RbSnCl3 (Amm2)

The starting structure is a calculated one from the Alexandria database (agm003058245).

Method
PBEsol: plane-wave DFT (our DFT code), gave the structure
HSE06: hybrid DFT (VASP), at the PBEsol geometry
PET-OMat-S: machine-learned potential, relaxed for itself
MS0: meta-GGA DFT (VASP), at the PBEsol geometry

Computing times, on virtual CPUs of a shared AMD EPYC server
Method | k-points | One run
PBEsol (our DFT code) | 5×5×5 | 19 s on 1 CPU
MS0 (VASP) | 5×5×5 | not given
HISS (our DFT code) | 3×3×3 | 40 s on 1 CPU
HSE06 (VASP) | 3×3×3 | not given
PET-OMat-S | n/a | under 1 s on 1 CPU
One run is the wall time to compute the 5-atom cell from scratch, at fixed geometry with those k-points, plus any analysis of its bands, orbitals and charges, which differs between methods. Semilocal runs correct the energies, forces and stresses of HISS (our DFT code) and HSE06 (VASP) for a coarse k-mesh, and a single run's time leaves them out.

MS0 is the first meta-GGA “made simple”. MS0 typically makes a semiconductor's gap 0.6 eV too narrow. The HSE06 k-mesh is coarse, which can put its gap about 0.05 eV off.

Structure
The crystal is orthorhombic (Amm2). Its primitive cell in POSCAR format:
RbSnCl3
1.0
5.5067 0 0
0 3.807 3.9975
0 -3.807 3.9975
Cl Rb Sn
3 1 1
Direct
0 0.6119 0.6119
0.5 0.6304 0.1085
0.5 0.1085 0.6304
0 0.0304 0.0304
0.5 0.6044 0.6044

Rb has 7 Cl at 3.35 to 3.86 Å; Sn has 6 Cl at 2.73 to 2.79 Å.

Properties
Property | PBEsol | HSE06 | PET-OMat-S | MS0
Band gap (eV) | 0.70 | 1.22 | n/a | 0.90
Formation energy (eV/atom) | −1.449 | n/a | −1.577 | n/a
Volume per atom (Å³) | 33.52 | n/a | 38.71 | n/a
Harmonic-mean electron mass (m_e) | 0.449 | 0.418 | n/a | 0.401
Harmonic-mean hole mass (m_e) | 0.09 | 0.11 | n/a | 0.10
Highest TO phonon at Γ (cm⁻¹) | 89 | n/a | 198 | n/a

In PBEsol the gap is direct; the valence edge is mainly Cl p and Sn s; the conduction edge is mainly Sn p. r2SCAN in the program VASP has no result, as its relaxation didn't settle in 14 steps. r2SCAN in our DFT code has no result, as its relaxation didn't settle in 14 steps.

Stability
At 0 K, PBEsol finds a vibration that is very soft or unstable.